Relaxed structures: NiB

One point defect at a time was put into NiB: B vacancy; Ni vacancy; N interstitial. The perfect cell has 24 atoms. Its lattice was held, and the atoms relaxed.

A neutral B vacancy in NiB (Cmcm), 24-atom cell, relaxed in PBEsol:
{"group": "Imm2", "cell": {"a": 5.939, "b": 8.673, "c": 7.305}, "sites": [["B", "2b", 0, 0.5, 0.9444], ["B", "4c", 0.2463, 0, 0.3089], ["B", "4d", 0, 0.1647, 0.9452], ["B", "4d", 0, 0.3259, 0.4415], ["B", "8e", 0.249, 0.333, 0.3052], ["Ni", "2a", 0, 0, 0.7349], ["Ni", "2b", 0, 0.5, 0.2279], ["Ni", "4c", 0.2445, 0.5, 0.5225], ["Ni", "4d", 0, 0.1567, 0.231], ["Ni", "4d", 0, 0.3315, 0.7276], ["Ni", "8e", 0.2456, 0.3334, 0.0189]]}

A neutral Ni vacancy in NiB (Cmcm), 24-atom cell, relaxed in PBEsol:
{"group": "Imm2", "cell": {"a": 5.939, "b": 8.673, "c": 7.305}, "sites": [["B", "2a", 0, 0, 0.4342], ["B", "2b", 0, 0.5, 0.9452], ["B", "4c", 0.2484, 0.5, 0.8039], ["B", "4d", 0, 0.1608, 0.9378], ["B", "4d", 0, 0.3281, 0.4471], ["B", "8e", 0.2491, 0.1663, 0.8097], ["Ni", "2b", 0, 0.5, 0.2328], ["Ni", "4c", 0.2485, 0, 0.0177], ["Ni", "4d", 0, 0.1703, 0.2258], ["Ni", "4d", 0, 0.3277, 0.7288], ["Ni", "8e", 0.2461, 0.1576, 0.5246]]}

A neutral N interstitial in NiB (Cmcm), 24-atom cell, relaxed in PBEsol:
25
Lattice="0 0 5.9393 4.3366 3.6524 2.9697 -4.3366 3.6524 -2.9697" pbc="T T T"
Ni -1.46 2.59 -0.693
B -2.949 4.229 -0.533
B -2.949 2.963 0.659
Ni -1.336 4.81 0.682
B -0.028 3.173 0.801
Ni -0.143 1.146 1.013
B -2.949 4.288 1.649
Ni -1.577 2.617 2.161
Ni 1.388 2.62 2.311
B -0.115 4.16 2.29
B 2.89 4.16 2.29
Ni -0.101 6.242 2.277
N -2.949 4.209 3.041
Ni -0.225 1.158 3.651
B -0.102 3.178 3.742
B 2.878 3.178 3.742
Ni 1.388 4.681 3.698
B -2.949 3.088 3.909
Ni -1.418 4.798 3.982
Ni 0.016 6.27 5.13
Ni 1.388 2.606 5.17
B 0.045 4.154 5.241
B 2.73 4.154 5.241
B 2.804 3.173 6.74
Ni 1.388 4.738 6.79
